Crystal record: Zr3PdHg4 (I4/mmm)

This crystal was modelled from ZrHg (P4/mmm) by replacing 25% of the Zr by Pd in an ordered pattern.

Structure relaxed by r2SCAN in the program VASP. Also run on that structure: the hybrid HSE06 (VASP). Relaxed separately: PBEsol (VASP) and the machine-learned potential MACE-MPA-0.

Computing times, on virtual CPUs of a shared Intel Xeon server
Method | k-points | One run
r2SCAN (VASP) | 8×8×8 | 4.3 min on 2 CPUs
PBEsol (VASP) | 8×8×8 | 3 min on 1 CPU
rSCAN (VASP) | 8×8×8 | 6 min on 2 CPUs
HSE06 (VASP) | 6×6×6 | 18 min on 16 CPUs
MACE-MPA-0 | n/a | under 1 s on 1 CPU
One run is the wall time to compute the 8-atom cell from scratch, at fixed geometry with those k-points, plus any analysis of its bands, orbitals and charges, which differs between methods. HSE06 (VASP) takes its exact exchange from every second k-point along each axis.

A machine-learned potential finds that this structure, once disturbed, distorts and gains at least 42 meV per atom. HSE06 tends to make a metal's bands too wide and its moments too large, so a GGA is often nearer to measurement. The density of states is a broadened average over interpolated bands, and can be 20% or more from the value at the Fermi level itself.

The crystal is tetragonal (I4/mmm). Its primitive cell in POSCAR format:
Zr3PdHg4
1.0
3.1009 3.1009 4.2925
-3.1009 3.1009 -4.2925
-3.1009 3.1009 4.2925
Pd Zr Hg
1 3 4
Direct
0 0 0
0 0.5 0.5
0.5 0 0.5
0.5 0.5 0
0.5 0 0
0.5 0.5 0.5
0 0 0.5
0 0.5 0

Property | Method and value
Formation energy (eV/atom) | r2SCAN gives −0.174, PBEsol gives −0.233, MACE-MPA-0 gives −0.142
Volume per atom (Å³) | r2SCAN gives 20.64, PBEsol gives 19.98, MACE-MPA-0 gives 20.83
Bulk modulus (GPa) | r2SCAN gives 111, PBEsol gives 118, MACE-MPA-0 gives 88
Density of states within 0.4 eV of E_F (states/eV per atom) | r2SCAN gives 0.86, HSE06 gives 0.63, PBEsol gives 0.94
Shear modulus (GPa) | r2SCAN gives 33, PBEsol gives 32, MACE-MPA-0 gives 27
Debye temperature from elasticity (K) | r2SCAN gives 205, PBEsol gives 201, MACE-MPA-0 gives 183

It has no band gap in r2SCAN. It has none in HSE06 either.

At 0 K, PBEsol finds no imaginary vibration at the zone centre, though MACE-MPA-0 finds a vibration that is very soft or unstable.